Relaxed structures: NaCdAs

Films of NaCdAs with (001) faces were cut to different thicknesses. Each has the bulk's composition, and bare surfaces. The in-plane lattice was held at the bulk's, and all atoms relaxed.

The (001) surface of NaCdAs (Pnma), 4.0 Å film, relaxed in r2SCAN:
6
Lattice="7.5465 0 0 0 4.4646 0 0 0 15.7935" pbc="T T F"
Na 3.929 3.348 6.515
As 5.7 1.116 7.242
Cd 0.895 1.116 7.523
Cd 6.652 3.348 8.27
As 1.847 3.348 8.551
Na 3.617 1.116 9.279

The (001) surface of NaCdAs (Pnma), 4.0 Å film, relaxed in PBEsol:
6
Lattice="7.5077 0 0 0 4.4441 0 0 0 15.7935" pbc="T T F"
Na 3.858 3.333 6.519
As 5.682 1.111 7.19
Cd 0.897 1.111 7.561
Cd 6.611 3.333 8.232
As 1.826 3.333 8.603
Na 3.65 1.111 9.275

The (001) surface of NaCdAs (Pnma), 12.0 Å film, relaxed in r2SCAN:
18
Lattice="7.5465 0 0 0 4.4646 0 0 0 23.8096" pbc="T T F"
Na 3.921 3.348 6.452
As 5.781 1.116 7.006
Cd 0.798 1.116 7.508
Cd 6.307 3.348 8.482
As 1.779 3.348 8.6
Na 3.9 1.116 9.289
Na 0.022 1.116 10.557
As 5.468 3.348 11.121
Cd 2.645 3.348 11.228
Cd 4.902 1.116 12.581
As 2.079 1.116 12.688
Na 7.524 3.348 13.253
Na 3.647 3.348 14.521
As 5.768 1.116 15.21
Cd 1.24 1.116 15.327
Cd 6.748 3.348 16.301
As 1.766 3.348 16.803
Na 3.626 1.116 17.357

The (001) surface of NaCdAs (Pnma), 12.0 Å film, relaxed in PBEsol:
18
Lattice="7.5077 0 0 0 4.4441 0 0 0 23.8096" pbc="T T F"
Na 3.862 3.333 6.483
As 5.752 1.111 7.021
Cd 0.794 1.111 7.521
Cd 6.283 3.333 8.502
As 1.743 3.333 8.636
Na 3.882 1.111 9.307
Na 0.031 1.111 10.56
As 5.423 3.333 11.115
Cd 2.628 3.333 11.236
Cd 4.88 1.111 12.574
As 2.085 1.111 12.695
Na 7.476 3.333 13.25
Na 3.626 3.333 14.502
As 5.765 1.111 15.174
Cd 1.225 1.111 15.308
Cd 6.714 3.333 16.288
As 1.756 3.333 16.789
Na 3.646 1.111 17.327

The (001) surface of NaCdAs (Pnma), 16.0 Å film, relaxed in r2SCAN:
24
Lattice="7.5465 0 0 0 4.4646 0 0 0 27.8176" pbc="T T F"
Na 3.937 3.348 6.434
As 5.804 1.116 6.973
Cd 0.812 1.116 7.513
Cd 6.323 3.348 8.456
As 1.799 3.348 8.604
Na 3.929 1.116 9.265
Na 0.051 1.116 10.57
As 5.486 3.348 11.084
Cd 2.656 3.348 11.231
Cd 4.924 1.116 12.535
As 2.113 1.116 12.711
Na 7.444 3.348 13.341
Na 3.671 3.348 14.477
As 5.886 1.116 15.107
Cd 1.151 1.116 15.282
Cd 6.43 3.348 16.587
As 1.713 3.348 16.733
Na 3.824 1.116 17.248
Na 0.156 1.116 18.552
As 5.572 3.348 19.214
Cd 2.549 3.348 19.361
Cd 4.585 1.116 20.304
As 2.031 1.116 20.845
Na 0.164 3.348 21.384

The (001) surface of NaCdAs (Pnma), 16.0 Å film, relaxed in PBEsol:
24
Lattice="7.5077 0 0 0 4.4441 0 0 0 27.8176" pbc="T T F"
Na 3.883 3.333 6.481
As 5.779 1.111 7.003
Cd 0.812 1.111 7.538
Cd 6.303 3.333 8.489
As 1.766 3.333 8.652
Na 3.913 1.111 9.298
Na 0.061 1.111 10.583
As 5.446 3.333 11.093
Cd 2.646 3.333 11.252
Cd 4.905 1.111 12.543
As 2.119 1.111 12.725
Na 7.412 3.333 13.34
Na 3.658 3.333 14.478
As 5.873 1.111 15.093
Cd 1.151 1.111 15.275
Cd 6.4 3.333 16.565
As 1.692 3.333 16.724
Na 3.815 1.111 17.235
Na 0.159 1.111 18.52
As 5.52 3.333 19.165
Cd 2.549 3.333 19.329
Cd 4.566 1.111 20.279
As 2.025 1.111 20.815
Na 0.129 3.333 21.336
